Crystal record: Ti4CuAl (P4/mmm)

The starting structure is a calculated one from the Alexandria database (agm005905519).

Method
The geometry is from r2SCAN (VASP, 500 eV cutoff) under symmetry constraints. Single-point runs followed with vdW-DF3-opt1 (Quantum ESPRESSO). Values from PBEsol (VASP) and the machine-learned potential MACE-MPA-0 follow a separate relaxation.

Computing times, on virtual CPUs of a shared Intel Xeon server
Method | k-points | One run
r2SCAN (VASP) | 13×13×3 | not given
r2SCAN (GPAW) | 13×13×3 | 1.7 min on 4 CPUs
PBEsol (VASP) | 13×13×3 | not given
vdW-DF3-opt1 (Quantum ESPRESSO) | 13×13×3 | not given
LAK (VASP) | 13×13×3 | not given
MACE-MPA-0 | n/a | under 1 s on 1 CPU
One run is the wall time to compute the 6-atom cell from scratch, at fixed geometry with those k-points, plus any analysis of its bands, orbitals and charges, which differs between methods.

vdW-DF3-opt1 is a nonlocal van der Waals functional of the third generation, whose exchange and kernel were fitted together to molecular dimers. The density of states is a broadened average over interpolated bands, and can be 20% or more from the value at the Fermi level itself.

Structure
The crystal is tetragonal (P4/mmm). Its primitive cell in extended XYZ format, in Å:
6
Lattice="0 -2.0646 2.0646 0 2.0646 2.0646 -11.226 0 0" pbc="T T T"
Al -5.613 0 2.065
Ti -3.667 0 0
Ti -7.559 0 0
Ti -1.73 0 2.065
Ti -9.496 0 2.065
Cu 0 0 0

Properties
Method | Formation energy (eV/atom) | Volume per atom (Å³) | Bulk modulus (GPa) | Density of states at E_F (states/eV per atom)
r2SCAN | −0.201 | 15.95 | n/a | 0.81
PBEsol | −0.187 | 15.53 | n/a | 0.93
MACE-MPA-0 | −0.194 | 16.03 | 127 | n/a
vdW-DF3-opt1 | n/a | n/a | n/a | 0.91

It has no band gap in r2SCAN, and the states at the Fermi level are mainly Ti d. The force field EAM disagrees on the bulk modulus, giving 79 GPa.

Stability
At 0 K, MACE-MPA-0 finds no imaginary vibration in a supercell of 24 atoms.